Relaxed structures: GaVO4

In GaVO4, every V atom was replaced by P, As, Sb or Ta. Each began in the structure of GaVO4, and the atoms and the lattice relaxed within its symmetry.

GaVO4 (F-43m), relaxed in r2SCAN (our DFT code):
{"group": "F-43m", "cell": {"a": 8.106}, "sites": [["Ga", "4a", 0, 0, 0], ["O", "16e", 0.1292, 0.1292, 0.1292], ["V", "4c", 0.25, 0.25, 0.25]]}

GaVO4 (F-43m), relaxed in r2SCAN+D3(BJ) (our DFT code):
{"group": "F-43m", "cell": {"a": 8.097}, "sites": [["Ga", "4a", 0, 0, 0], ["O", "16e", 0.1291, 0.1291, 0.8709], ["V", "4d", 0.25, 0.25, 0.75]]}

GaVO4 (F-43m), relaxed in TM (VASP):
{"group": "F-43m", "cell": {"a": 8.165}, "sites": [["Ga", "4a", 0, 0, 0], ["O", "16e", 0.129, 0.129, 0.129], ["V", "4c", 0.25, 0.25, 0.25]]}

GaPO4 (F-43m), unstable to distortion according to a learned potential, relaxed in r2SCAN+D3(BJ) (our DFT code):
{"group": "F-43m", "cell": {"a": 7.642}, "sites": [["Ga", "4a", 0, 0, 0], ["O", "16e", 0.1353, 0.1353, 0.8647], ["P", "4d", 0.25, 0.25, 0.75]]}

GaPO4 (F-43m), unstable to distortion according to a learned potential, relaxed in TM (VASP):
{"group": "F-43m", "cell": {"a": 7.684}, "sites": [["Ga", "4a", 0, 0, 0], ["O", "16e", 0.1354, 0.1354, 0.8646], ["P", "4d", 0.25, 0.25, 0.75]]}

GaAsO4 (F-43m), unstable to distortion according to a learned potential, relaxed in PBEsol (our DFT code):
{"group": "F-43m", "cell": {"a": 8.001}, "sites": [["As", "4c", 0.25, 0.25, 0.25], ["Ga", "4a", 0, 0, 0], ["O", "16e", 0.1298, 0.1298, 0.1298]]}

GaAsO4 (F-43m), unstable to distortion according to a learned potential, relaxed in r2SCAN+D3(BJ) (our DFT code):
{"group": "F-43m", "cell": {"a": 7.966}, "sites": [["As", "4d", 0.25, 0.25, 0.75], ["Ga", "4a", 0, 0, 0], ["O", "16e", 0.13, 0.13, 0.87]]}

GaAsO4 (F-43m), unstable to distortion according to a learned potential, relaxed in TM (VASP):
{"group": "F-43m", "cell": {"a": 8.037}, "sites": [["As", "4c", 0.25, 0.25, 0.25], ["Ga", "4a", 0, 0, 0], ["O", "16e", 0.1296, 0.1296, 0.1296]]}

GaSbO4 (F-43m), unstable to distortion according to a learned potential, relaxed in PBEsol (our DFT code):
{"group": "F-43m", "cell": {"a": 8.429}, "sites": [["Ga", "4a", 0, 0, 0], ["O", "16e", 0.1235, 0.1235, 0.8765], ["Sb", "4d", 0.25, 0.25, 0.75]]}

GaSbO4 (F-43m), unstable to distortion according to a learned potential, relaxed in r2SCAN+D3(BJ) (our DFT code):
{"group": "F-43m", "cell": {"a": 8.398}, "sites": [["Ga", "4a", 0, 0, 0], ["O", "16e", 0.1237, 0.1237, 0.8763], ["Sb", "4d", 0.25, 0.25, 0.75]]}

GaSbO4 (F-43m), unstable to distortion according to a learned potential, relaxed in TM (VASP):
{"group": "F-43m", "cell": {"a": 8.47}, "sites": [["Ga", "4a", 0, 0, 0], ["O", "16e", 0.1235, 0.1235, 0.1235], ["Sb", "4c", 0.25, 0.25, 0.25]]}

GaTaO4 (F-43m), relaxed in r2SCAN+D3(BJ) (our DFT code):
{"group": "F-43m", "cell": {"a": 8.421}, "sites": [["Ga", "4a", 0, 0, 0], ["O", "16e", 0.1242, 0.1242, 0.8758], ["Ta", "4d", 0.25, 0.25, 0.75]]}

GaTaO4 (F-43m), relaxed in TM (VASP):
{"group": "F-43m", "cell": {"a": 8.478}, "sites": [["Ga", "4a", 0, 0, 0], ["O", "16e", 0.1243, 0.1243, 0.1243], ["Ta", "4c", 0.25, 0.25, 0.25]]}

GaTaO4 (F-43m), held on the lattice of GaVO4, relaxed in r2SCAN (our DFT code):
{"group": "F-43m", "cell": {"a": 8.106}, "sites": [["Ga", "4a", 0, 0, 0], ["O", "16e", 0.123, 0.123, 0.877], ["Ta", "4d", 0.25, 0.25, 0.75]]}

GaTaO4 (F-43m), held on the lattice of GaVO4, relaxed in PBEsol (our DFT code):
{"group": "F-43m", "cell": {"a": 8.115}, "sites": [["Ga", "4a", 0, 0, 0], ["O", "16e", 0.1231, 0.1231, 0.1231], ["Ta", "4c", 0.25, 0.25, 0.25]]}

GaTaO4 (F-43m), held on the lattice of GaVO4, relaxed in r2SCAN+D3(BJ) (our DFT code):
{"group": "F-43m", "cell": {"a": 8.097}, "sites": [["Ga", "4a", 0, 0, 0], ["O", "16e", 0.123, 0.123, 0.123], ["Ta", "4c", 0.25, 0.25, 0.25]]}

GaTaO4 (F-43m), held on the lattice of GaVO4, relaxed in TM (VASP):
{"group": "F-43m", "cell": {"a": 8.166}, "sites": [["Ga", "4a", 0, 0, 0], ["O", "16e", 0.1231, 0.1231, 0.1231], ["Ta", "4c", 0.25, 0.25, 0.25]]}
